Relaxed structures: Fe4Al3Si

Superlattices of Fe4Al3Si and Co4Al3Si were built with (001) interfaces. Each has n planes of Fe and then n of Co, and n was varied. Indices refer to the conventional cell of the ordered crystal (P4/mmm). Each stands free: its atoms and lattice relaxed, so the two kinds of layer share one in-plane lattice. The two pure crystals are given unstrained, in the same structure.

Co4Al3Si (P4/mmm), spin-polarized, relaxed in r2SCAN (VASP):
{"group": "P4/mmm", "cell": {"a": 2.795, "c": 11.33}, "sites": [["Al", "1c", 0.5, 0.5, 0], ["Al", "2h", 0.5, 0.5, 0.2523], ["Co", "2g", 0, 0, 0.127], ["Co", "2g", 0, 0, 0.3849], ["Si", "1d", 0.5, 0.5, 0.5]]}
